Relaxed structures: Na2TiGeO5

One point defect at a time was put into Na2TiGeO5: Ti vacancy; H interstitial. The perfect cell has 36 atoms. Its lattice was held, and the atoms relaxed.

Na2TiGeO5 (P4/nmm), relaxed in r2SCAN+D3(BJ):
{"group": "P4/nmm", "origin": 2, "cell": {"a": 6.625, "c": 5.098}, "sites": [["Ge", "2b", 0.25, 0.75, 0.5], ["Na", "4d", 0, 0, 0], ["O", "2c", 0.25, 0.25, 0.2385], ["O", "8i", 0.0339, 0.75, 0.3034], ["Ti", "2c", 0.25, 0.25, 0.5731]]}

A neutral Ti vacancy in Na2TiGeO5 (P4/nmm), 36-atom cell, spin-polarized, relaxed in PBEsol:
{"group": "Imm2", "cell": {"a": 9.396, "b": 9.396, "c": 10.333}, "sites": [["Ge", "8e", 0.2476, 0.2424, 0.4989], ["Na", "4c", 0.2364, 0.5, 0.7272], ["Na", "4c", 0.2469, 0, 0.756], ["Na", "4d", 0, 0.2352, 0.2572], ["Na", "4d", 0, 0.2713, 0.7513], ["O", "2a", 0, 0, 0.3814], ["O", "2a", 0, 0, 0.8617], ["O", "2b", 0, 0.5, 0.2038], ["O", "2b", 0, 0.5, 0.6242], ["O", "8e", 0.1387, 0.1435, 0.0878], ["O", "8e", 0.1407, 0.358, 0.4051], ["O", "8e", 0.1413, 0.1432, 0.6051], ["O", "8e", 0.1645, 0.3636, 0.8858], ["Ti", "2a", 0, 0, 0.0257], ["Ti", "2a", 0, 0, 0.5453], ["Ti", "2b", 0, 0.5, 0.459]]}

A neutral H interstitial in Na2TiGeO5 (P4/nmm), 36-atom cell, spin-polarized, relaxed in r2SCAN:
37
Lattice="0 -6.6427 -5.1428 -6.6427 0 -5.1428 6.6427 0 -5.1428" pbc="T T T"
Ti 0.009 -3.394 -12.423
O -0.017 -5.28 -11.821
O 3.265 -6.625 -11.275
Na 1.67 -5.073 -10.294
Na -5.03 -5.041 -10.255
Na 4.927 -5.02 -10.282
Na -1.604 -5.007 -10.151
Na 1.639 -1.708 -10.249
O -0.015 -3.382 -9.046
O 3.278 -4.805 -8.71
O -3.348 -4.736 -8.748
O -3.368 -1.916 -8.715
O 1.379 -0.067 -8.748
O -1.484 -0.032 -8.693
O 3.467 -2.01 -8.637
Ti -3.407 -6.576 -7.886
Ge -3.356 -3.35 -7.721
Ge -0.024 -0.042 -7.734
Ge 3.315 -3.5 -7.589
Ti -0.044 -3.374 -7.341
O -0.057 -5.259 -6.723
O -4.759 -3.363 -6.667
O 1.855 -3.361 -6.681
O -1.917 -3.338 -6.714
O -0.008 -1.49 -6.738
O 4.742 -3.399 -6.618
O -3.387 -0.06 -6.4
Na -1.801 -1.481 -5.45
Na 1.621 -1.673 -5.143
Na 4.914 -1.646 -5.146
O -0.02 -3.394 -3.836
O -1.467 -0.187 -3.557
O 1.385 -0.044 -3.565
H -2.239 -1.689 -3.389
Ti 3.268 -0.063 -2.97
Ge -0.034 -0.077 -2.552
O -0.027 -1.497 -1.525

A neutral H interstitial in Na2TiGeO5 (P4/nmm), 36-atom cell, spin-polarized, relaxed in PBEsol:
37
Lattice="0 -6.6442 -5.1667 -6.6442 0 -5.1667 6.6442 0 -5.1667" pbc="T T T"
Ti 0.002 -3.395 -12.5
O -0.013 -5.279 -11.872
O 3.256 -6.574 -11.44
Na 1.662 -5.063 -10.34
Na -5.036 -5.048 -10.313
Na 4.955 -4.988 -10.31
Na 1.616 -1.736 -10.285
Na -1.582 -4.993 -10.197
O -0.011 -3.379 -9.107
O -3.339 -4.759 -8.766
O 3.28 -4.808 -8.761
O -3.367 -1.92 -8.774
O 1.415 -0.08 -8.759
O 3.467 -1.985 -8.659
O -1.475 -0.037 -8.75
Ti -3.413 -6.554 -7.99
Ge -0.03 -0.045 -7.755
Ge -3.356 -3.337 -7.741
Ge 3.313 -3.503 -7.622
Ti -0.039 -3.375 -7.394
O -0.004 -1.491 -6.758
O -0.062 -5.261 -6.746
O -4.766 -3.363 -6.696
O 1.853 -3.365 -6.703
O -1.914 -3.34 -6.739
O 4.745 -3.403 -6.648
O -3.39 -0.06 -6.423
Na -1.807 -1.489 -5.483
Na 1.565 -1.731 -5.12
Na 4.942 -1.679 -5.149
O -0.017 -3.398 -3.873
O -1.5 -0.195 -3.55
O 1.379 -0.05 -3.595
H -2.217 -1.662 -3.386
Ti 3.269 -0.06 -2.972
Ge -0.03 -0.077 -2.551
O -0.031 -1.501 -1.526

A neutral H interstitial in Na2TiGeO5 (P4/nmm), 36-atom cell, spin-polarized, relaxed in r2SCAN+D3(BJ):
37
Lattice="0 -6.6245 -5.0983 -6.6245 0 -5.0983 6.6245 0 -5.0983" pbc="T T T"
Ti 0.008 -3.384 -12.314
O -0.018 -5.265 -11.712
O 3.26 -6.608 -11.164
Na 1.662 -5.057 -10.204
Na -5.016 -5.03 -10.169
Na 4.916 -5.002 -10.191
Na 1.641 -1.708 -10.157
Na -1.601 -5.001 -10.067
O -0.011 -3.373 -8.982
O -3.338 -4.726 -8.682
O 1.377 -0.068 -8.679
O 3.267 -4.79 -8.644
O 3.458 -2.003 -8.569
O -3.359 -1.91 -8.647
O -1.48 -0.03 -8.624
Ti -3.398 -6.559 -7.817
Ge -3.346 -3.343 -7.656
Ge -0.023 -0.042 -7.668
Ge 3.306 -3.488 -7.523
Ti -0.043 -3.364 -7.276
O -0.057 -5.244 -6.657
O -1.911 -3.33 -6.65
O -0.008 -1.486 -6.673
O -4.747 -3.354 -6.604
O 1.849 -3.35 -6.615
O 4.73 -3.39 -6.554
O -3.38 -0.053 -6.335
Na -1.803 -1.476 -5.405
Na 1.608 -1.677 -5.09
Na 4.905 -1.647 -5.097
O -0.022 -3.382 -3.817
O -1.464 -0.189 -3.531
O 1.38 -0.043 -3.541
H -2.23 -1.68 -3.362
Ti 3.258 -0.06 -2.951
Ge -0.035 -0.077 -2.528
O -0.024 -1.494 -1.503
